Crystal record: PdNi12Ag3 (P4/mmm)

This crystal was derived from CoNi12Cu3 (P4/mmm) by replacing Cu by Ag, then replacing Co by Pd.

Method
We optimised the atoms and lattice with plane-wave PBEsol in our DFT code, keeping the symmetry. We then ran the hybrid HSE06 (our DFT code) and r2SCAN (VASP) on the result. For comparison we relaxed it with the machine-learned potential PET-OMat-S.

Computing times, on virtual CPUs of a shared AMD EPYC server
Method | k-points | One run
PBEsol (our DFT code) | 8×8×2 | 1.8 min on 1 CPU
r2SCAN (VASP) | 8×8×2 | not given
MS-B86bl (VASP) | 8×8×2 | not given
HSE06 (our DFT code) | 8×8×2 | 3.8 min on 16 CPUs
HSE12s (our DFT code) | 8×8×2 | 2.2 min on 16 CPUs
PET-OMat-S | n/a | under 1 s on 1 CPU
PBEsol+DMFT (w2dynamics) | 10×10×2 | not given
One run is the wall time to compute the 16-atom cell from scratch, at fixed geometry with those k-points, plus any analysis of its bands, orbitals and charges, which differs between methods. DMFT's k-points and times are for primitive cells, which can have fewer atoms, and one run covers its bands and all the iterations of its loop.

HSE06 tends to make a metal's bands too wide and its moments too large, so a GGA is often nearer to measurement. The density of states is a broadened average over interpolated bands, and can be 20% or more from the value at the Fermi level itself. The spins were started parallel, and another order may lie lower.

Structure
The crystal is tetragonal (P4/mmm). Its primitive cell in fractional coordinates:
a, b, c = 3.617, 3.617, 14.452 Å; α, β, γ = 90°, 90°, 90°
Pd 0 0 0
Ni 0.5 0.5 0
Ni 0.5 0.5 0.5
Ni 0.5 0.5 0.249
Ni 0.5 0.5 0.751
Ni 0 0.5 0.1219
Ni 0 0.5 0.8781
Ni 0.5 0 0.1219
Ni 0.5 0 0.8781
Ni 0 0.5 0.3741
Ni 0 0.5 0.6259
Ni 0.5 0 0.3741
Ni 0.5 0 0.6259
Ag 0 0 0.5
Ag 0 0 0.2483
Ag 0 0 0.7517

Properties
Property | PBEsol | HSE06 | PET-OMat-S | r2SCAN
Formation energy (eV/atom) | 0.183 | n/a | 0.177 | n/a
Spin moment per atom (μB) | 0.41 | 0.61 | n/a | 0.50
Volume per atom (Å³) | 11.82 | n/a | 12.31 | n/a
Bulk modulus (GPa) | 198 | n/a | 173 | n/a
Density of states within 0.4 eV of E_F (states/eV per atom) | 1.54 | 0.39 | n/a | 1.14
Shear modulus (GPa) | 83 | n/a | 70 | n/a

It has no band gap in PBEsol, and the states at the Fermi level are mainly Ni d. It has none in HSE06 or HSE12s either. The force field EAM disagrees on the shear modulus, giving 42 GPa. Dynamical mean-field theory (PBEsol+DMFT in w2dynamics; U = 8.5 eV and J = 0.93 eV on Ni d; U = 5.1 eV and J = 0.7 eV on Pd d) describes the paramagnet at 600 K. Such results depend on U and J. The paramagnet is a Fermi liquid. It has a mass enhancement of 2.7 and no large unscreened d moment.

Stability
At 0 K, PBEsol finds no imaginary vibration at the zone centre. In PBEsol it is unstable against its elements.